Crystal record: SrFeSiO2 (P4/mmm)

This crystal was derived from SrFeCO2 (P4/mmm; itself made from SrFeO3 by substitution) by replacing C by Si.

Method
The geometry is from PBEsol (VASP, 520 eV cutoff) under symmetry constraints. Single-point runs followed with r2SCAN (VASP). Values from the machine-learned potential PET-OMat-S and PBE (Quantum ESPRESSO) follow a separate relaxation.

Computing times, on virtual CPUs of a shared server
Method | k-points | One run
PBEsol (VASP) | 9×9×10 | not given
PBE (Quantum ESPRESSO) | 9×9×10 | 2.2 min on 2 CPUs
r2SCAN (VASP) | 9×9×10 | not given
PET-OMat-S | n/a | under 1 s on 1 CPU
One run is the wall time to compute the 5-atom cell from scratch, at fixed geometry with those k-points, plus any analysis of its bands, orbitals and charges, which differs between methods.

A machine-learned potential finds that this structure, once disturbed, distorts and gains at least 849 meV per atom. The density of states is a broadened average over interpolated bands, and can be 20% or more from the value at the Fermi level itself. Bulk SrFeSiO2 was computed with parallel spins. At its relaxed geometry under PBEsol, the lower of two antiparallel starts ends within 15 meV per magnetic atom, so the true order is left open.

Structure
The crystal is tetragonal (P4/mmm). Its primitive cell in POSCAR format:
SrFeSiO2
1.0
0 2.8821 -2.8821
0 2.8821 2.8821
4.3185 0 0
Si O Fe Sr
1 2 1 1
Direct
0.5 0.5 0
0.5 0 0.5
0 0.5 0.5
0.5 0.5 0.5
0 0 0

Properties
Formation energy (eV/atom): PBEsol gives −0.732, PBE gives −0.664
Spin moment per atom (μB): PBEsol gives 0.49, r2SCAN gives 0.51, PBE gives 0.51
Volume per atom (Å³): PBEsol gives 14.35, PET-OMat-S gives 16.05, PBE gives 15.11
Density of states at E_F (states/eV per atom): PBEsol gives 0.55, r2SCAN gives 0.36, PBE gives 0.48

It has no band gap in PBEsol, and the states at the Fermi level are mainly Fe d and O p. Local-orbital PBEsol in the program CP2K has no result, as it didn't converge within the allowed steps.

Stability
At 0 K, PET-OMat-S finds it unstable against strain.